Relaxed structures: Ge3Sc2Se3Te3

Hydrostatic pressure was applied to Ge3Sc2Se3Te3. The atoms and the lattice relaxed at each pressure.

Ge3Sc2Se3Te3 (R3m), at 1 GPa, relaxed in r2SCAN+rVV10 (VASP):
{"group": "R3m", "cell": {"a": 3.931, "c": 63.111}, "sites": [["Ge", "3a", 0, 0, 0.4575], ["Ge", "3a", 0, 0, 0.6448], ["Ge", "3a", 0, 0, 0.7349], ["Sc", "3a", 0, 0, 0.1845], ["Sc", "3a", 0, 0, 0.9116], ["Se", "3a", 0, 0, 0.1033], ["Se", "3a", 0, 0, 0.3813], ["Se", "3a", 0, 0, 0.8296], ["Te", "3a", 0, 0, 0.0019], ["Te", "3a", 0, 0, 0.2715], ["Te", "3a", 0, 0, 0.5481]]}

Ge3Sc2Se3Te3 (R3m), at 1 GPa, relaxed in rev-vdW-DF2 (VASP):
{"group": "R3m", "cell": {"a": 3.938, "c": 62.334}, "sites": [["Ge", "3a", 0, 0, 0.458], ["Ge", "3a", 0, 0, 0.6448], ["Ge", "3a", 0, 0, 0.7348], ["Sc", "3a", 0, 0, 0.1845], ["Sc", "3a", 0, 0, 0.9116], ["Se", "3a", 0, 0, 0.1031], ["Se", "3a", 0, 0, 0.3804], ["Se", "3a", 0, 0, 0.829], ["Te", "3a", 0, 0, 0.0027], ["Te", "3a", 0, 0, 0.272], ["Te", "3a", 0, 0, 0.5481]]}

Ge3Sc2Se3Te3 (R3m), at 2 GPa, relaxed in r2SCAN+rVV10 (VASP):
{"group": "R3m", "cell": {"a": 3.911, "c": 62.098}, "sites": [["Ge", "3a", 0, 0, 0.4573], ["Ge", "3a", 0, 0, 0.645], ["Ge", "3a", 0, 0, 0.7349], ["Sc", "3a", 0, 0, 0.1843], ["Sc", "3a", 0, 0, 0.9119], ["Se", "3a", 0, 0, 0.1028], ["Se", "3a", 0, 0, 0.381], ["Se", "3a", 0, 0, 0.8289], ["Te", "3a", 0, 0, 0.0025], ["Te", "3a", 0, 0, 0.2723], ["Te", "3a", 0, 0, 0.5481]]}

Ge3Sc2Se3Te3 (R3m), at 2 GPa, relaxed in rev-vdW-DF2 (VASP):
{"group": "R3m", "cell": {"a": 3.916, "c": 61.541}, "sites": [["Ge", "3a", 0, 0, 0.2652], ["Ge", "3a", 0, 0, 0.3551], ["Ge", "3a", 0, 0, 0.5421], ["Sc", "3a", 0, 0, 0.0882], ["Sc", "3a", 0, 0, 0.8156], ["Se", "3a", 0, 0, 0.1716], ["Se", "3a", 0, 0, 0.6198], ["Se", "3a", 0, 0, 0.8974], ["Te", "3a", 0, 0, 0.4519], ["Te", "3a", 0, 0, 0.7273], ["Te", "3a", 0, 0, 0.9968]]}

Ge3Sc2Se3Te3 (R3m), at 4 GPa, relaxed in r2SCAN+rVV10 (VASP):
{"group": "R3m", "cell": {"a": 3.873, "c": 60.742}, "sites": [["Ge", "3a", 0, 0, 0.2649], ["Ge", "3a", 0, 0, 0.3548], ["Ge", "3a", 0, 0, 0.5426], ["Sc", "3a", 0, 0, 0.0878], ["Sc", "3a", 0, 0, 0.8161], ["Se", "3a", 0, 0, 0.1723], ["Se", "3a", 0, 0, 0.6194], ["Se", "3a", 0, 0, 0.8978], ["Te", "3a", 0, 0, 0.4519], ["Te", "3a", 0, 0, 0.7266], ["Te", "3a", 0, 0, 0.9967]]}

Ge3Sc2Se3Te3 (R3m), at 4 GPa, relaxed in rev-vdW-DF2 (VASP):
{"group": "R3m", "cell": {"a": 3.877, "c": 60.341}, "sites": [["Ge", "3a", 0, 0, 0.4579], ["Ge", "3a", 0, 0, 0.6451], ["Ge", "3a", 0, 0, 0.735], ["Sc", "3a", 0, 0, 0.1842], ["Sc", "3a", 0, 0, 0.912], ["Se", "3a", 0, 0, 0.1021], ["Se", "3a", 0, 0, 0.3798], ["Se", "3a", 0, 0, 0.8274], ["Te", "3a", 0, 0, 0.0038], ["Te", "3a", 0, 0, 0.2736], ["Te", "3a", 0, 0, 0.5481]]}
